Computed properties of ZnZr6Sn (P-6m2)

This crystal was modelled from MgZr6Sn (P-6m2) by replacing Mg by Zn.

PBEsol: plane-wave DFT (our DFT code), gave the structure
HSE06: hybrid DFT (our DFT code), at the PBEsol geometry
PET-OMAD-S: machine-learned potential, relaxed for itself
r2SCAN: meta-GGA DFT (our DFT code), relaxed for itself

Computing times, on virtual CPUs of a shared AMD EPYC server
Method | k-points | One run
PBEsol (our DFT code) | 7×7×8 | 42 s on 1 CPU
r2SCAN (our DFT code) | 7×7×8 | 57 s on 1 CPU
MS-B86bl (VASP) | 7×7×8 | not given
HSE06 (our DFT code) | 6×6×7 | 48 s on 6 CPUs
PET-OMAD-S | n/a | under 1 s on 1 CPU
One run is the wall time to compute the 8-atom cell from scratch, at fixed geometry with those k-points, plus any analysis of its bands, orbitals and charges, which differs between methods.

HSE06 tends to make a metal's bands too wide and its moments too large, so a GGA is often nearer to measurement. The density of states is a broadened average over interpolated bands, and can be 20% or more from the value at the Fermi level itself.

{"space_group": "P-6m2 (No. 187)", "abc_angstrom": [6.149, 6.149, 5.075], "angles": [90, 90, 120], "sites": [["Zn", "1e", 0.6667, 0.3333, 0], ["Zr", "3j", 0.1639, 0.3278, 0], ["Zr", "3k", 0.5029, 0.0057, 0.5], ["Sn", "1b", 0, 0, 0.5]]}

At 0 K, PBEsol finds no imaginary vibration in a supercell of 64 atoms.

Property | PBEsol | HSE06 | PET-OMAD-S | r2SCAN
Formation energy (eV/atom) | −0.279 | n/a | −0.268 | −0.262
Volume per atom (Å³) | 20.77 | n/a | 20.74 | 21.54
Bulk modulus (GPa) | 107 | n/a | 100 | n/a
Density of states at E_F (states/eV per atom) | 0.85 | 0.50 | n/a | 0.78
Shear modulus (GPa) | 43 | n/a | 37 | n/a
Debye temperature from elasticity (K) | 295 | n/a | 275 | n/a
Highest phonon at Γ (cm⁻¹) | 220 | n/a | 210 | n/a

It has no band gap in PBEsol, and the states at the Fermi level are mainly Zr d. It has none in HSE06 either.